Relaxed structures: Sc3Cu2Zn

One point defect at a time was put into Sc3Cu2Zn: Sc vacancy (next to 4 Cu and 4 Zn); Zn-on-Cu antisite (site 1 of 3); O interstitial. The perfect cell has 36 atoms. Its lattice was held, and the atoms relaxed.

Sc3Cu2Zn (P-3m1), relaxed in r2SCAN:
{"group": "P-3m1", "cell": {"a": 4.623, "c": 11.324}, "sites": [["Cu", "1a", 0, 0, 0], ["Cu", "1b", 0, 0, 0.5], ["Cu", "2d", "1/3", "2/3", 0.1716], ["Sc", "2c", 0, 0, 0.2451], ["Sc", "2d", "1/3", "2/3", 0.4171], ["Sc", "2d", "1/3", "2/3", 0.9212], ["Zn", "2d", "1/3", "2/3", 0.6703]]}

Sc3Cu2Zn (P-3m1), relaxed in PBEsol:
{"group": "P-3m1", "cell": {"a": 4.584, "c": 11.224}, "sites": [["Cu", "1a", 0, 0, 0], ["Cu", "1b", 0, 0, 0.5], ["Cu", "2d", "1/3", "2/3", 0.172], ["Sc", "2c", 0, 0, 0.2452], ["Sc", "2d", "1/3", "2/3", 0.4173], ["Sc", "2d", "1/3", "2/3", 0.9212], ["Zn", "2d", "1/3", "2/3", 0.6704]]}

A neutral Sc vacancy (next to 4 Cu and 4 Zn) in Sc3Cu2Zn (P-3m1), 36-atom cell, relaxed in r2SCAN:
{"group": "P31m", "cell": {"a": 8.008, "c": 11.324}, "sites": [["Cu", "1a", 0, 0, 0.7947], ["Cu", "2b", "1/3", "2/3", 0.8443], ["Cu", "3c", 0, 0.3614, 0.1684], ["Cu", "3c", 0, 0.6463, 0.9991], ["Cu", "3c", 0, 0.6988, 0.5091], ["Sc", "1a", 0, 0, 0.0719], ["Sc", "2b", "1/3", "2/3", 0.0789], ["Sc", "2b", "1/3", "2/3", 0.5848], ["Sc", "3c", 0, 0.3148, 0.9145], ["Sc", "3c", 0, 0.3598, 0.4155], ["Sc", "3c", 0, 0.64, 0.7532], ["Sc", "3c", 0, 0.6969, 0.2495], ["Zn", "1a", 0, 0, 0.4177], ["Zn", "2b", "1/3", "2/3", 0.319], ["Zn", "3c", 0, 0.2605, 0.6504]]}

A neutral Sc vacancy (next to 4 Cu and 4 Zn) in Sc3Cu2Zn (P-3m1), 36-atom cell, relaxed in PBEsol:
{"group": "P31m", "cell": {"a": 7.939, "c": 11.224}, "sites": [["Cu", "1a", 0, 0, 0.2013], ["Cu", "2b", "1/3", "2/3", 0.1561], ["Cu", "3c", 0, 0.362, 0.832], ["Cu", "3c", 0, 0.6476, 0.0008], ["Cu", "3c", 0, 0.694, 0.4917], ["Sc", "1a", 0, 0, 0.9308], ["Sc", "2b", "1/3", "2/3", 0.4153], ["Sc", "2b", "1/3", "2/3", 0.9207], ["Sc", "3c", 0, 0.3164, 0.0864], ["Sc", "3c", 0, 0.3601, 0.5848], ["Sc", "3c", 0, 0.6396, 0.2474], ["Sc", "3c", 0, 0.6984, 0.75], ["Zn", "1a", 0, 0, 0.5716], ["Zn", "2b", "1/3", "2/3", 0.6805], ["Zn", "3c", 0, 0.2548, 0.3514]]}

A neutral Zn-on-Cu antisite (site 1 of 3) in Sc3Cu2Zn (P-3m1), 36-atom cell, relaxed in r2SCAN:
{"group": "P-31m", "cell": {"a": 8.008, "c": 11.324}, "sites": [["Cu", "1b", 0, 0, 0.5], ["Cu", "2c", "1/3", "2/3", 0], ["Cu", "2d", "1/3", "2/3", 0.5], ["Cu", "6k", 0, 0.3297, 0.8299], ["Sc", "2e", 0, 0, 0.249], ["Sc", "4h", "1/3", "2/3", 0.2459], ["Sc", "6k", 0, 0.3337, 0.583], ["Sc", "6k", 0, 0.3371, 0.0802], ["Zn", "1a", 0, 0, 0], ["Zn", "6k", 0, 0.333, 0.3308]]}

A neutral Zn-on-Cu antisite (site 1 of 3) in Sc3Cu2Zn (P-3m1), 36-atom cell, relaxed in PBEsol:
{"group": "P-31m", "cell": {"a": 7.939, "c": 11.224}, "sites": [["Cu", "1b", 0, 0, 0.5], ["Cu", "2c", "1/3", "2/3", 0], ["Cu", "2d", "1/3", "2/3", 0.5], ["Cu", "6k", 0, 0.3293, 0.1704], ["Sc", "2e", 0, 0, 0.2491], ["Sc", "4h", "1/3", "2/3", 0.2459], ["Sc", "6k", 0, 0.3337, 0.4171], ["Sc", "6k", 0, 0.3371, 0.9198], ["Zn", "1a", 0, 0, 0], ["Zn", "6k", 0, 0.333, 0.6693]]}

A neutral O interstitial in Sc3Cu2Zn (P-3m1), 36-atom cell, relaxed in r2SCAN:
37
Lattice="0 8.0077 0 -6.9349 4.0038 0 0 0 11.324" pbc="T T T"
Cu -2.249 4.014 0.093
Cu -0.063 8.017 0.093
Sc -4.623 2.756 0.933
O -4.623 6.696 0.932
Sc -6.805 6.693 0.954
Sc -2.442 6.693 0.954
Cu -2.296 1.384 1.933
Cu -0.015 5.388 1.933
Cu -4.623 5.137 2.284
Sc -4.623 8.017 2.726
Sc -2.212 3.989 2.863
Sc -0.1 7.993 2.863
Zn -4.623 2.726 3.744
Zn -6.856 6.647 3.806
Zn -2.391 6.647 3.806
Sc -2.344 1.361 4.761
Sc -6.903 9.368 4.761
Sc -4.623 5.322 4.875
Cu -4.623 7.965 5.641
Cu -6.932 4.046 5.749
Cu -2.314 4.046 5.749
Sc -0.031 2.719 6.65
Sc -2.281 6.723 6.65
Sc -4.623 2.685 6.66
Zn -2.278 1.387 7.648
Zn -4.623 5.416 7.639
Zn -0.034 5.391 7.648
Sc -4.623 8.057 8.478
Sc -6.881 4.062 8.617
Sc -2.366 4.062 8.617
Cu -0.01 2.77 9.415
Cu -2.302 6.774 9.415
Cu -4.623 10.595 9.48
Sc -2.226 1.417 10.461
Sc -4.623 5.434 10.529
Sc -0.086 5.421 10.461
Cu -4.623 8.371 11.126

A neutral O interstitial in Sc3Cu2Zn (P-3m1), 36-atom cell, relaxed in PBEsol:
37
Lattice="0 7.9395 0 -6.8758 3.9697 0 0 0 11.2239" pbc="T T T"
Cu -2.231 3.98 0.096
Cu -0.061 7.95 0.096
Sc -4.584 2.733 0.925
Sc -6.747 6.637 0.945
O -4.584 6.64 0.929
Sc -2.42 6.637 0.945
Cu -2.271 1.375 1.921
Cu -0.021 5.345 1.921
Cu -4.584 5.09 2.273
Sc -4.584 7.952 2.697
Sc -2.195 3.956 2.841
Sc -0.097 7.925 2.841
Zn -4.584 2.703 3.71
Zn -6.795 6.595 3.768
Zn -2.373 6.595 3.768
Sc -2.321 1.35 4.718
Sc -6.847 9.289 4.718
Sc -4.584 5.277 4.843
Cu -4.584 7.909 5.579
Cu -0.007 0.035 5.703
Cu -2.285 4.005 5.703
Sc -4.584 2.664 6.6
Sc -0.021 2.693 6.589
Sc -2.271 6.663 6.589
Zn -2.256 1.374 7.574
Zn -0.036 5.344 7.574
Zn -4.584 5.364 7.593
Sc -4.584 7.991 8.395
Sc -6.828 4.023 8.543
Sc -2.339 4.023 8.543
Cu -6.872 6.71 9.324
Cu -2.295 6.71 9.324
Cu -4.584 10.512 9.394
Sc -2.207 1.405 10.368
Sc -4.584 5.384 10.44
Sc -0.085 5.374 10.368
Cu -4.584 8.302 11.012
